Relaxed structures: TiSiC2

In TiSiC2, every Ti atom was replaced by Zr or Hf. Each began in the structure of TiSiC2, and the atoms and the lattice relaxed within its symmetry.

HfSiC2 (P63mc), relaxed in PBEsol (Quantum ESPRESSO):
{"group": "P6_3mc", "cell": {"a": 3.354, "c": 10.725}, "sites": [["C", "2a", 0, 0, 0.4842], ["C", "2b", "1/3", "2/3", 0.2634], ["Hf", "2a", 0, 0, 0.1926], ["Si", "2b", "1/3", "2/3", 0.4358]]}

HfSiC2 (P63mc), held on the lattice of TiSiC2, relaxed in r2SCAN (VASP):
{"group": "P6_3mc", "cell": {"a": 3.228, "c": 10.368}, "sites": [["C", "2a", 0, 0, 0.4831], ["C", "2b", "1/3", "2/3", 0.2644], ["Hf", "2a", 0, 0, 0.1912], ["Si", "2b", "1/3", "2/3", 0.4373]]}
